Relaxed structures: HfTi3Ge2Si6

Biaxial strain was applied to HfTi3Ge2Si6 in the (001) plane. Positive strain is tensile. Indices refer to the conventional cell of the ordered crystal (P2). The atoms and the rest of the lattice relaxed, so that the only stress is the imposed one.

HfTi3Ge2Si6 (P2), -0.75% biaxial strain in the (001) plane, relaxed in PBE (GPAW):
{"group": "P2", "cell": {"a": 4.894, "b": 8.405, "c": 5.023, "beta": 119.08}, "sites": [["Ge", "1c", 0.5, 0.6588, 0], ["Ge", "1d", 0.5, 0.4155, 0.5], ["Hf", "1c", 0.5, 0.0012, 0], ["Si", "1a", 0, 0.1662, 0], ["Si", "1a", 0, 0.8378, 0], ["Si", "1b", 0, 0.5878, 0.5], ["Si", "1b", 0, 0.9061, 0.5], ["Si", "1c", 0.5, 0.3359, 0], ["Si", "1d", 0.5, 0.0897, 0.5], ["Ti", "1a", 0, 0.4994, 0], ["Ti", "1b", 0, 0.2491, 0.5], ["Ti", "1d", 0.5, 0.7525, 0.5]]}

HfTi3Ge2Si6 (P2), +0.75% biaxial strain in the (001) plane, relaxed in PBE (GPAW):
{"group": "P2", "cell": {"a": 4.968, "b": 8.532, "c": 5.024, "beta": 119.6}, "sites": [["Ge", "1c", 0.5, 0.6597, 0], ["Ge", "1d", 0.5, 0.4163, 0.5], ["Hf", "1c", 0.5, 0.0013, 0], ["Si", "1a", 0, 0.166, 0], ["Si", "1a", 0, 0.8381, 0], ["Si", "1b", 0, 0.5867, 0.5], ["Si", "1b", 0, 0.9053, 0.5], ["Si", "1c", 0.5, 0.335, 0], ["Si", "1d", 0.5, 0.0903, 0.5], ["Ti", "1a", 0, 0.4994, 0], ["Ti", "1b", 0, 0.2488, 0.5], ["Ti", "1d", 0.5, 0.7531, 0.5]]}

HfTi3Ge2Si6 (P2), +1.5% biaxial strain in the (001) plane, relaxed in PBE (GPAW):
{"group": "P2", "cell": {"a": 5.005, "b": 8.595, "c": 5.025, "beta": 119.87}, "sites": [["Ge", "1b", 0, 0.5832, 0.5], ["Ge", "1c", 0.5, 0.3397, 0], ["Hf", "1c", 0.5, 0.9987, 0], ["Si", "1a", 0, 0.1616, 0], ["Si", "1a", 0, 0.8341, 0], ["Si", "1b", 0, 0.9094, 0.5], ["Si", "1c", 0.5, 0.6656, 0], ["Si", "1d", 0.5, 0.0951, 0.5], ["Si", "1d", 0.5, 0.414, 0.5], ["Ti", "1a", 0, 0.5007, 0], ["Ti", "1b", 0, 0.2465, 0.5], ["Ti", "1d", 0.5, 0.7513, 0.5]]}

HfTi3Ge2Si6 (P2), +1.5% biaxial strain in the (001) plane, other dimensions held, relaxed in PBE (GPAW):
{"group": "P2", "cell": {"a": 5.005, "b": 8.595, "c": 5.042, "beta": 119.71}, "sites": [["Ge", "1c", 0.5, 0.6599, 0], ["Ge", "1d", 0.5, 0.4166, 0.5], ["Hf", "1c", 0.5, 0.0013, 0], ["Si", "1a", 0, 0.1657, 0], ["Si", "1a", 0, 0.8384, 0], ["Si", "1b", 0, 0.5865, 0.5], ["Si", "1b", 0, 0.905, 0.5], ["Si", "1c", 0.5, 0.3346, 0], ["Si", "1d", 0.5, 0.0906, 0.5], ["Ti", "1a", 0, 0.4993, 0], ["Ti", "1b", 0, 0.2487, 0.5], ["Ti", "1d", 0.5, 0.7534, 0.5]]}
